Relaxed structures: Rb2K3AgO2Te

In Rb2K3AgO2Te, every Ag atom was replaced by Li, Na or Au. Each began in the structure of Rb2K3AgO2Te, and the atoms and the lattice relaxed within its symmetry.

Rb2K3AgO2Te (Pmm2), relaxed in SCAN+rVV10 (VASP):
{"group": "Pmm2", "cell": {"a": 5.334, "b": 5.489, "c": 9.51}, "sites": [["Ag", "1a", 0, 0, 0.5033], ["K", "1b", 0, 0.5, 0.7383], ["K", "1c", 0.5, 0, 0.256], ["K", "1c", 0.5, 0, 0.7413], ["O", "1a", 0, 0, 0.2935], ["O", "1a", 0, 0, 0.7125], ["Rb", "1a", 0, 0, 0.9989], ["Rb", "1b", 0, 0.5, 0.2628], ["Te", "1d", 0.5, 0.5, 0.9934]]}

Rb2K3LiO2Te (Pmm2), relaxed in PBEsol (our DFT code):
{"group": "Pmm2", "cell": {"a": 5.258, "b": 5.396, "c": 9.423}, "sites": [["K", "1b", 0, 0.5, 0.7388], ["K", "1c", 0.5, 0, 0.2573], ["K", "1c", 0.5, 0, 0.7408], ["Li", "1a", 0, 0, 0.5037], ["O", "1a", 0, 0, 0.3157], ["O", "1a", 0, 0, 0.692], ["Rb", "1a", 0, 0, 0.9961], ["Rb", "1b", 0, 0.5, 0.2617], ["Te", "1d", 0.5, 0.5, 0.9939]]}

Rb2K3LiO2Te (Pmm2), relaxed in SCAN+rVV10 (VASP):
{"group": "Pmm2", "cell": {"a": 5.272, "b": 5.418, "c": 9.426}, "sites": [["K", "1b", 0, 0.5, 0.7383], ["K", "1c", 0.5, 0, 0.2568], ["K", "1c", 0.5, 0, 0.7418], ["Li", "1a", 0, 0, 0.5022], ["O", "1a", 0, 0, 0.3147], ["O", "1a", 0, 0, 0.6908], ["Rb", "1a", 0, 0, 0.9975], ["Rb", "1b", 0, 0.5, 0.2639], ["Te", "1d", 0.5, 0.5, 0.994]]}

Rb2K3NaO2Te (Pmm2), relaxed in PBEsol (our DFT code):
{"group": "Pmm2", "cell": {"a": 5.243, "b": 5.381, "c": 10.283}, "sites": [["K", "1b", 0, 0.5, 0.7602], ["K", "1c", 0.5, 0, 0.2362], ["K", "1c", 0.5, 0, 0.7626], ["Na", "1a", 0, 0, 0.5035], ["O", "1a", 0, 0, 0.2926], ["O", "1a", 0, 0, 0.715], ["Rb", "1a", 0, 0, 0.9957], ["Rb", "1b", 0, 0.5, 0.2399], ["Te", "1d", 0.5, 0.5, 0.9942]]}

Rb2K3AuO2Te (Pmm2), relaxed in PBEsol (our DFT code):
{"group": "Pmm2", "cell": {"a": 5.351, "b": 5.495, "c": 9.401}, "sites": [["Au", "1a", 0, 0, 0.5019], ["K", "1b", 0, 0.5, 0.7378], ["K", "1c", 0.5, 0, 0.2602], ["K", "1c", 0.5, 0, 0.7382], ["O", "1a", 0, 0, 0.2897], ["O", "1a", 0, 0, 0.7136], ["Rb", "1a", 0, 0, 0.9993], ["Rb", "1b", 0, 0.5, 0.2651], ["Te", "1d", 0.5, 0.5, 0.9943]]}

Rb2K3AuO2Te (Pmm2), relaxed in SCAN+rVV10 (VASP):
{"group": "Pmm2", "cell": {"a": 5.351, "b": 5.507, "c": 9.397}, "sites": [["Au", "1a", 0, 0, 0.5017], ["K", "1b", 0, 0.5, 0.7355], ["K", "1c", 0.5, 0, 0.2614], ["K", "1c", 0.5, 0, 0.7371], ["O", "1a", 0, 0, 0.2904], ["O", "1a", 0, 0, 0.7126], ["Rb", "1a", 0, 0, 0.9995], ["Rb", "1b", 0, 0.5, 0.2676], ["Te", "1d", 0.5, 0.5, 0.9942]]}

Rb2K3AuO2Te (Pmm2), held on the lattice of Rb2K3AgO2Te, relaxed in r2SCAN (our DFT code):
{"group": "Pmm2", "cell": {"a": 5.374, "b": 5.523, "c": 9.587}, "sites": [["Au", "1a", 0, 0, 0.5023], ["K", "1b", 0, 0.5, 0.7366], ["K", "1c", 0.5, 0, 0.2609], ["K", "1c", 0.5, 0, 0.7374], ["O", "1a", 0, 0, 0.2928], ["O", "1a", 0, 0, 0.7113], ["Rb", "1a", 0, 0, 0.999], ["Rb", "1b", 0, 0.5, 0.2659], ["Te", "1d", 0.5, 0.5, 0.9937]]}

Rb2K3AuO2Te (Pmm2), held on the lattice of Rb2K3AgO2Te, relaxed in PBEsol (our DFT code):
{"group": "Pmm2", "cell": {"a": 5.337, "b": 5.481, "c": 9.488}, "sites": [["Au", "1a", 0, 0, 0.5022], ["K", "1b", 0, 0.5, 0.7373], ["K", "1c", 0.5, 0, 0.2608], ["K", "1c", 0.5, 0, 0.7378], ["O", "1a", 0, 0, 0.2916], ["O", "1a", 0, 0, 0.7123], ["Rb", "1a", 0, 0, 0.999], ["Rb", "1b", 0, 0.5, 0.2648], ["Te", "1d", 0.5, 0.5, 0.9944]]}

Rb2K3AuO2Te (Pmm2), held on the lattice of Rb2K3AgO2Te, relaxed in SCAN+rVV10 (VASP):
{"group": "Pmm2", "cell": {"a": 5.334, "b": 5.488, "c": 9.51}, "sites": [["Au", "1a", 0, 0, 0.5024], ["K", "1b", 0, 0.5, 0.7348], ["K", "1c", 0.5, 0, 0.2622], ["K", "1c", 0.5, 0, 0.7365], ["O", "1a", 0, 0, 0.2931], ["O", "1a", 0, 0, 0.7112], ["Rb", "1a", 0, 0, 0.9992], ["Rb", "1b", 0, 0.5, 0.2667], ["Te", "1d", 0.5, 0.5, 0.9939]]}
